Relaxed structures: SnMoSSe3

In SnMoSSe3, every Mo atom was replaced by W or Re. Each began in the structure of SnMoSSe3, and the atoms and the lattice relaxed within its symmetry.

SnMoSSe3 (Pm), unstable to distortion according to a learned potential, relaxed in rVV10:
{"group": "Pm", "cell": {"a": 5.811, "b": 3.647, "c": 6.942, "beta": 92.03}, "sites": [["Mo", "1b", 0.9613, 0.5, 0.4836], ["S", "1b", 0.753, 0.5, 0.2029], ["Se", "1a", 0.2515, 0, 0.3596], ["Se", "1a", 0.7342, 0, 0.6573], ["Se", "1b", 0.2682, 0.5, 0.7968], ["Sn", "1a", 0.0319, 0, 0.9998]]}

SnWSSe3 (Pm), unstable to distortion according to a learned potential, relaxed in rVV10:
{"group": "Pm", "cell": {"a": 5.855, "b": 3.648, "c": 6.998, "beta": 92.39}, "sites": [["S", "1b", 0.7506, 0.5, 0.2106], ["Se", "1a", 0.2495, 0, 0.3607], ["Se", "1a", 0.7368, 0, 0.6528], ["Se", "1b", 0.2669, 0.5, 0.7948], ["Sn", "1a", 0.0301, 0, 0.9966], ["W", "1b", 0.9662, 0.5, 0.4846]]}

SnReSSe3 (Pm), spin-polarized, unstable to distortion according to a learned potential, relaxed in rVV10:
{"group": "Pm", "cell": {"a": 5.649, "b": 3.704, "c": 6.849, "beta": 91.76}, "sites": [["Re", "1b", 0.0183, 0.5, 0.502], ["S", "1b", 0.7478, 0.5, 0.2088], ["Se", "1a", 0.261, 0, 0.3466], ["Se", "1a", 0.7421, 0, 0.6378], ["Se", "1b", 0.2681, 0.5, 0.7963], ["Sn", "1a", 0.9627, 0, 0.0084]]}
